Relaxed structures: Ta3NbMn2

Films of Ta3NbMn2 were cut with (110) or (101) faces. Each has the bulk's composition, and bare surfaces. Indices refer to the conventional cell of the ordered crystal (P4/mmm). On the cubic axes of the simpler crystal in which Mn and Nb aren't told apart, (110) is of the type {110} and (101) is of the type {310}. The in-plane lattice was held at the bulk's, and all atoms relaxed.

Ta3NbMn2 (P4/mmm), relaxed in PBEsol:
{"group": "P4/mmm", "cell": {"a": 3.083, "c": 9.556}, "sites": [["Mn", "2h", 0.5, 0.5, 0.1572], ["Nb", "1d", 0.5, 0.5, 0.5], ["Ta", "1a", 0, 0, 0], ["Ta", "2g", 0, 0, 0.3139]]}

The (110) surface of Ta3NbMn2 (P4/mmm), 8.7 Å film, relaxed in r2SCAN:
24
Lattice="9.6785 0 0 0 4.3801 0 0 0 19.5437" pbc="T T F"
Nb 4.839 0 6.351
Ta 2.973 2.19 6.528
Ta 6.705 2.19 6.528
Ta 0 2.19 6.554
Mn 1.551 0 6.712
Mn 8.128 0 6.712
Nb 4.839 2.19 8.614
Ta 0 0 8.687
Ta 3.056 0 8.653
Ta 6.622 0 8.653
Mn 1.539 2.19 8.676
Mn 8.14 2.19 8.676
Mn 1.539 0 10.867
Nb 4.839 0 10.93
Mn 8.14 0 10.867
Ta 0 2.19 10.856
Ta 3.056 2.19 10.89
Ta 6.622 2.19 10.89
Mn 1.551 2.19 12.832
Mn 8.128 2.19 12.832
Ta 0 0 12.99
Ta 2.973 0 13.016
Ta 6.705 0 13.016
Nb 4.839 2.19 13.192

The (110) surface of Ta3NbMn2 (P4/mmm), 8.7 Å film, relaxed in PBEsol:
24
Lattice="9.5562 0 0 0 4.36 0 0 0 19.5437" pbc="T T F"
Nb 4.778 0 6.386
Ta 2.954 2.18 6.531
Ta 6.602 2.18 6.531
Ta 0 2.18 6.58
Mn 1.536 0 6.732
Mn 8.02 0 6.732
Nb 4.778 2.18 8.626
Ta 0 0 8.699
Ta 3.043 0 8.66
Ta 6.513 0 8.66
Mn 1.529 2.18 8.678
Mn 8.028 2.18 8.678
Ta 0 2.18 10.845
Mn 1.529 0 10.865
Nb 4.778 0 10.918
Mn 8.028 0 10.865
Ta 3.043 2.18 10.883
Ta 6.513 2.18 10.883
Mn 1.536 2.18 12.811
Mn 8.02 2.18 12.811
Ta 0 0 12.964
Ta 2.954 0 13.012
Ta 6.602 0 13.012
Nb 4.778 2.18 13.157

The (101) surface of Ta3NbMn2 (P4/mmm), 11.7 Å film, relaxed in r2SCAN:
24
Lattice="10.1619 0 0 0 3.0972 0 0 0 23.8179" pbc="T T F"
Ta 6.491 0 6.714
Mn 0.9 1.549 6.813
Nb 4.262 1.549 7.274
Ta 9.268 0 7.524
Ta 1.969 0 8.377
Mn 7.254 1.549 8.533
Ta 5.346 0 9.483
Mn 10.155 1.549 9.487
Nb 3.176 1.549 10.393
Ta 8.241 0 10.463
Ta 0.972 0 11.362
Mn 6.301 1.549 11.428
Mn 9.214 1.549 12.39
Ta 4.382 0 12.456
Ta 7.274 0 13.355
Nb 2.178 1.549 13.425
Ta 0.008 0 14.335
Mn 5.36 1.549 14.331
Mn 8.261 1.549 15.285
Ta 3.384 0 15.441
Ta 6.248 0 16.294
Nb 1.091 1.549 16.544
Mn 4.454 1.549 17.005
Ta 9.024 0 17.104

The (101) surface of Ta3NbMn2 (P4/mmm), 11.7 Å film, relaxed in PBEsol:
24
Lattice="10.0413 0 0 0 3.083 0 0 0 23.8179" pbc="T T F"
Ta 6.415 0 6.733
Mn 0.913 1.542 6.862
Nb 4.209 1.542 7.298
Ta 9.164 0 7.544
Ta 1.979 0 8.417
Mn 7.166 1.542 8.543
Ta 5.273 0 9.487
Mn 0.005 1.542 9.497
Nb 3.147 1.542 10.41
Ta 8.141 0 10.469
Ta 0.971 0 11.369
Mn 6.223 1.542 11.432
Ta 4.318 0 12.449
Mn 9.108 1.542 12.386
Ta 7.19 0 13.349
Nb 2.143 1.542 13.408
Ta 0.017 0 14.331
Mn 5.284 1.542 14.321
Mn 8.165 1.542 15.275
Ta 3.311 0 15.401
Ta 6.167 0 16.274
Nb 1.081 1.542 16.52
Mn 4.377 1.542 16.956
Ta 8.916 0 17.085
